Relaxed structures: MnN

In MnN, every Mn atom was replaced by B, Fe, Ga or In. Each began in the structure of MnN, and the atoms and the lattice relaxed within its symmetry.

GaN (I-4m2), held on the lattice of MnN, relaxed in PBE (VASP):
{"group": "I-4m2", "cell": {"a": 3.034, "c": 4.322}, "sites": [["Ga", "2a", 0, 0, 0], ["N", "2c", 0, 0.5, 0.25]]}
